Relaxed structures: Ba2ThCu2S5

One point defect at a time was put into Ba2ThCu2S5: S vacancy (site 3 of 3); S-on-Cu antisite. The perfect cell has 30 atoms. Its lattice was held, and the atoms relaxed.

Ba2ThCu2S5 (C2/m), relaxed in r2SCAN:
{"group": "C2/m", "cell": {"a": 13.658, "b": 4.128, "c": 9.439, "beta": 115.44}, "sites": [["Ba", "4i", 0.1758, 0, 0.6901], ["Cu", "4i", 0.0527, 0.5, 0.2984], ["S", "2d", 0, 0.5, 0.5], ["S", "4i", 0.1133, 0.5, 0.9306], ["S", "4i", 0.1453, 0, 0.3126], ["Th", "2a", 0, 0, 0]]}

Ba2ThCu2S5 (C2/m), relaxed in PBEsol:
{"group": "C2/m", "cell": {"a": 13.443, "b": 4.065, "c": 9.284, "beta": 115.5}, "sites": [["Ba", "4i", 0.1762, 0, 0.6913], ["Cu", "4i", 0.053, 0.5, 0.297], ["S", "2d", 0, 0.5, 0.5], ["S", "4i", 0.1153, 0.5, 0.9307], ["S", "4i", 0.1467, 0, 0.3158], ["Th", "2a", 0, 0, 0]]}

Ba2ThCu2S5 (C2/m), relaxed in r2SCAN+D3(BJ):
{"group": "C2/m", "cell": {"a": 13.558, "b": 4.104, "c": 9.378, "beta": 115.66}, "sites": [["Ba", "4i", 0.1762, 0, 0.6919], ["Cu", "4i", 0.0532, 0.5, 0.2987], ["S", "2d", 0, 0.5, 0.5], ["S", "4i", 0.1148, 0.5, 0.9314], ["S", "4i", 0.1462, 0, 0.3146], ["Th", "2a", 0, 0, 0]]}

A neutral S vacancy (site 3 of 3) in Ba2ThCu2S5 (C2/m), 30-atom cell, relaxed in r2SCAN:
29
Lattice="6.8292 6.1921 0.0236 -6.8292 6.1921 -0.0236 -4.0847 0 8.5092" pbc="T T T"
Th -6.832 6.192 0.002
Th 0.068 4.143 0.062
Th 0.068 8.241 0.062
S -1.804 2.091 0.593
S -1.804 10.293 0.593
Cu -0.879 6.192 2.058
Cu -0.498 2.056 2.56
Cu -0.498 10.328 2.56
Ba -3.677 4.13 2.654
S 0.718 4.072 2.702
S -6.127 6.192 2.67
Ba 3.119 6.192 2.669
Ba -3.677 8.254 2.654
S 0.718 8.312 2.702
S -2 6.192 4.19
S -2.07 2.068 4.259
S -2.07 10.316 4.259
Ba -7.28 6.192 5.786
Ba -0.393 4.131 5.859
S -4.791 4.154 5.918
S 2.06 6.192 5.891
S -4.791 8.23 5.918
Ba -0.393 8.253 5.859
Cu -3.562 2.083 6.013
Cu -3.549 6.192 5.951
Cu -3.562 10.301 6.013
S -2.183 6.192 7.896
S -2.212 2.048 7.957
S -2.212 10.337 7.957

A neutral S vacancy (site 3 of 3) in Ba2ThCu2S5 (C2/m), 30-atom cell, relaxed in PBEsol:
29
Lattice="6.7216 6.0976 0.0207 -6.7216 6.0976 -0.0207 -4.0235 0 8.3672" pbc="T T T"
Th -6.725 6.098 0.002
Th 0.062 4.081 0.051
Th 0.062 8.114 0.051
S -1.804 2.06 0.578
S -1.804 10.135 0.578
Cu -0.802 6.098 2.069
Cu -0.483 2.028 2.503
Cu -0.483 10.167 2.503
Ba -3.619 4.069 2.598
Ba 3.072 6.098 2.605
Ba -3.619 8.126 2.598
S 0.691 4.035 2.679
S -6.026 6.098 2.651
S 0.691 8.161 2.679
S -1.972 6.098 4.133
S -2.039 2.035 4.185
S -2.039 10.16 4.185
Ba -7.168 6.098 5.709
S -4.723 4.085 5.784
Ba -0.392 4.067 5.775
S 2.02 6.098 5.761
S -4.723 8.11 5.784
Ba -0.392 8.128 5.775
Cu -3.52 2.047 5.921
Cu -3.511 6.098 5.865
Cu -3.52 10.148 5.921
S -2.16 2.02 7.826
S -2.128 6.098 7.763
S -2.16 10.176 7.826

A neutral S vacancy (site 3 of 3) in Ba2ThCu2S5 (C2/m), 30-atom cell, relaxed in r2SCAN+D3(BJ):
29
Lattice="6.7791 6.1558 0.0093 -6.7791 6.1558 -0.0093 -4.0723 0 8.4475" pbc="T T T"
Th -6.782 6.156 0.017
Th 0.061 4.121 0.058
Th 0.061 8.19 0.058
S -1.811 2.078 0.585
S -1.811 10.234 0.585
Cu -0.868 6.156 2.047
Cu -0.495 2.045 2.543
Cu -0.495 10.266 2.543
Ba -3.652 4.106 2.621
Ba 3.096 6.156 2.624
Ba -3.652 8.206 2.621
S 0.703 4.059 2.693
S -6.083 6.156 2.678
S 0.703 8.252 2.693
S -2.061 2.053 4.23
S -1.991 6.156 4.159
S -2.061 10.258 4.23
Ba -0.405 4.107 5.829
Ba -7.24 6.156 5.785
S 2.029 6.156 5.822
Ba -0.405 8.205 5.829
S -4.771 4.128 5.856
Cu -3.541 6.156 5.902
S -4.771 8.184 5.856
Cu -3.555 2.069 5.967
Cu -3.555 10.243 5.967
S -2.169 6.156 7.84
S -2.195 2.036 7.904
S -2.195 10.276 7.904

A neutral S-on-Cu antisite in Ba2ThCu2S5 (C2/m), 30-atom cell, spin-polarized, relaxed in r2SCAN:
30
Lattice="6.8292 6.1921 0.0236 -6.8292 6.1921 -0.0236 -4.0847 0 8.5092" pbc="T T T"
Th -0.026 12.329 0.043
S -1.797 6.176 0.535
S -1.835 2.012 0.64
S -1.781 10.233 0.621
Cu -0.389 6.145 2.516
Ba -3.624 8.219 2.523
Cu -0.483 2.038 2.597
Ba -3.667 4.058 2.647
S 0.747 8.216 2.596
Cu -0.465 10.277 2.561
S 0.676 4.077 2.68
Ba 3.174 6.127 2.692
S -6.098 6.156 2.672
S -1.945 6.171 4.105
S -2.028 1.991 4.304
S -2.014 10.238 4.274
Ba -7.148 6.147 5.84
S -4.118 7.086 5.779
S -4.806 3.883 5.86
S 1.965 6.186 5.905
Ba -0.454 8.185 5.948
S -5.067 8.895 5.88
Cu -3.607 1.935 5.996
Ba -0.793 4.211 6.037
Cu -3.491 10.561 5.965
S -2.208 10.314 7.922
S -2.259 1.981 7.968
S -2.135 6.058 8.227
Th -4.006 8.18 8.413
Th -4.098 4.067 8.495

A neutral S-on-Cu antisite in Ba2ThCu2S5 (C2/m), 30-atom cell, spin-polarized, relaxed in PBEsol:
30
Lattice="6.7216 6.0976 0.0207 -6.7216 6.0976 -0.0207 -4.0235 0 8.3672" pbc="T T T"
Th -0.027 12.149 0.04
S -1.805 6.087 0.548
S -1.832 1.991 0.62
S -1.78 10.074 0.59
Cu -0.473 2.006 2.528
Cu -0.413 6.074 2.458
Ba -3.588 8.11 2.47
Cu -0.447 10.12 2.496
Ba -3.607 4.009 2.59
Ba 3.118 6.044 2.649
S 0.741 8.096 2.579
S 0.663 4.033 2.67
S -6.001 6.067 2.653
S -1.955 6.103 4.069
S -1.993 1.979 4.232
S -1.979 10.078 4.195
S -4.718 3.843 5.737
S -4.065 6.854 5.725
S -4.969 8.7 5.704
Ba -7.068 6.057 5.76
S 1.931 6.082 5.772
Cu -3.547 1.906 5.915
Ba -0.738 4.153 5.936
Ba -0.426 8.071 5.854
Cu -3.443 10.367 5.883
S -2.198 1.957 7.834
S -2.152 10.16 7.793
S -2.072 5.973 8.095
Th -3.949 8.056 8.274
Th -4.03 4.019 8.361

A neutral S-on-Cu antisite in Ba2ThCu2S5 (C2/m), 30-atom cell, spin-polarized, relaxed in r2SCAN+D3(BJ):
30
Lattice="6.7791 6.1558 0.0093 -6.7791 6.1558 -0.0093 -4.0723 0 8.4475" pbc="T T T"
Th -0.03 12.261 0.04
S -1.806 6.142 0.534
S -1.841 2.005 0.629
S -1.791 10.173 0.605
Cu -0.393 6.117 2.499
Ba -3.611 8.177 2.504
Cu -0.464 10.218 2.539
Cu -0.481 2.026 2.574
Ba -3.642 4.039 2.619
S 0.737 8.172 2.588
S 0.665 4.061 2.673
S -6.058 6.122 2.677
Ba 3.151 6.096 2.666
S -1.945 6.138 4.088
S -2.004 10.174 4.244
S -2.016 1.99 4.276
S -4.091 7.008 5.744
S -4.783 3.865 5.802
Ba -7.114 6.111 5.821
S 1.931 6.145 5.831
S -5.039 8.817 5.794
Ba -0.463 8.138 5.921
Cu -3.483 10.488 5.924
Cu -3.592 1.921 5.953
Ba -0.777 4.188 6.007
S -2.243 1.969 7.912
S -2.196 10.256 7.869
S -2.121 6.028 8.17
Th -3.998 8.135 8.35
Th -4.084 4.048 8.429
